Relaxed structures: V3Al

The crystal structure of V3Al was changed from P63/mmc to Cmcm or P4/mmm. The composition was held, and the atoms and the lattice relaxed within each structure's symmetry.

V3Al (P63/mmc), unstable to distortion according to a learned potential, relaxed in PBEsol (our DFT code):
{"group": "P6_3/mmc", "cell": {"a": 5.394, "c": 4.324}, "sites": [["Al", "2d", "1/3", "2/3", 0.75], ["V", "6h", 0.1597, 0.3193, 0.25]]}

V3Al (P63/mmc), unstable to distortion according to a learned potential, relaxed in SOGGA (VASP):
{"group": "P6_3/mmc", "cell": {"a": 5.387, "c": 4.32}, "sites": [["Al", "2d", "1/3", "2/3", 0.75], ["V", "6h", 0.16, 0.32, 0.25]]}

V3Al (P63/mmc), unstable to distortion according to a learned potential, relaxed in HSEsol (our DFT code):
{"group": "P6_3/mmc", "cell": {"a": 5.381, "c": 4.286}, "sites": [["Al", "2d", "1/3", "2/3", 0.75], ["V", "6h", 0.1578, 0.3157, 0.25]]}

V3Al (Cmcm), relaxed in r2SCAN (our DFT code):
{"group": "Cmcm", "cell": {"a": 5.847, "b": 8.787, "c": 4.265}, "sites": [["Al", "4c", 0, 0.3553, 0.25], ["V", "4c", 0, 0.1337, 0.75], ["V", "8g", 0.2418, 0.1098, 0.25]]}

V3Al (Cmcm), relaxed in PBEsol (our DFT code):
{"group": "Cmcm", "cell": {"a": 5.828, "b": 8.712, "c": 4.238}, "sites": [["Al", "4c", 0, 0.357, 0.25], ["V", "4c", 0, 0.1334, 0.75], ["V", "8g", 0.2397, 0.1098, 0.25]]}

V3Al (Cmcm), relaxed in SOGGA (VASP):
{"group": "Cmcm", "cell": {"a": 5.813, "b": 8.706, "c": 4.239}, "sites": [["Al", "4c", 0, 0.3563, 0.25], ["V", "4c", 0, 0.1333, 0.75], ["V", "8g", 0.2409, 0.1097, 0.25]]}

V3Al (Cmcm), relaxed in r2SCAN+rVV10 (our DFT code):
{"group": "Cmcm", "cell": {"a": 5.833, "b": 8.767, "c": 4.257}, "sites": [["Al", "4c", 0, 0.3553, 0.25], ["V", "4c", 0, 0.1338, 0.75], ["V", "8g", 0.2421, 0.1098, 0.25]]}

V3Al (Cmcm), relaxed in HSE06 (our DFT code):
{"group": "Cmcm", "cell": {"a": 5.91, "b": 8.729, "c": 4.197}, "sites": [["Al", "4c", 0, 0.3637, 0.25], ["V", "4c", 0, 0.1332, 0.75], ["V", "8g", 0.232, 0.1134, 0.25]]}

V3Al (Cmcm), relaxed in HSEsol (our DFT code):
{"group": "Cmcm", "cell": {"a": 5.892, "b": 8.649, "c": 4.155}, "sites": [["Al", "4c", 0, 0.3661, 0.25], ["V", "4c", 0, 0.1331, 0.75], ["V", "8g", 0.2297, 0.1142, 0.25]]}

V3Al (P4/mmm), unstable to distortion according to a learned potential, relaxed in r2SCAN (our DFT code):
{"group": "P4/mmm", "cell": {"a": 4.094, "c": 3.261}, "sites": [["Al", "1c", 0.5, 0.5, 0], ["V", "1a", 0, 0, 0], ["V", "2e", 0, 0.5, 0.5]]}

V3Al (P4/mmm), unstable to distortion according to a learned potential, relaxed in PBEsol (our DFT code):
{"group": "P4/mmm", "cell": {"a": 4.073, "c": 3.232}, "sites": [["Al", "1c", 0.5, 0.5, 0], ["V", "1a", 0, 0, 0], ["V", "2e", 0, 0.5, 0.5]]}

V3Al (P4/mmm), unstable to distortion according to a learned potential, relaxed in SOGGA (VASP):
{"group": "P4/mmm", "cell": {"a": 4.073, "c": 3.222}, "sites": [["Al", "1c", 0.5, 0.5, 0], ["V", "1a", 0, 0, 0], ["V", "2e", 0, 0.5, 0.5]]}

V3Al (P4/mmm), unstable to distortion according to a learned potential, relaxed in r2SCAN+rVV10 (our DFT code):
{"group": "P4/mmm", "cell": {"a": 4.086, "c": 3.252}, "sites": [["Al", "1c", 0.5, 0.5, 0], ["V", "1a", 0, 0, 0], ["V", "2e", 0, 0.5, 0.5]]}

V3Al (P4/mmm), unstable to distortion according to a learned potential, relaxed in HSE06 (our DFT code):
{"group": "P4/mmm", "cell": {"a": 4.072, "c": 3.251}, "sites": [["Al", "1c", 0.5, 0.5, 0], ["V", "1a", 0, 0, 0], ["V", "2e", 0, 0.5, 0.5]]}

V3Al (P4/mmm), unstable to distortion according to a learned potential, relaxed in HSEsol (our DFT code):
{"group": "P4/mmm", "cell": {"a": 4.045, "c": 3.22}, "sites": [["Al", "1c", 0.5, 0.5, 0], ["V", "1a", 0, 0, 0], ["V", "2e", 0, 0.5, 0.5]]}
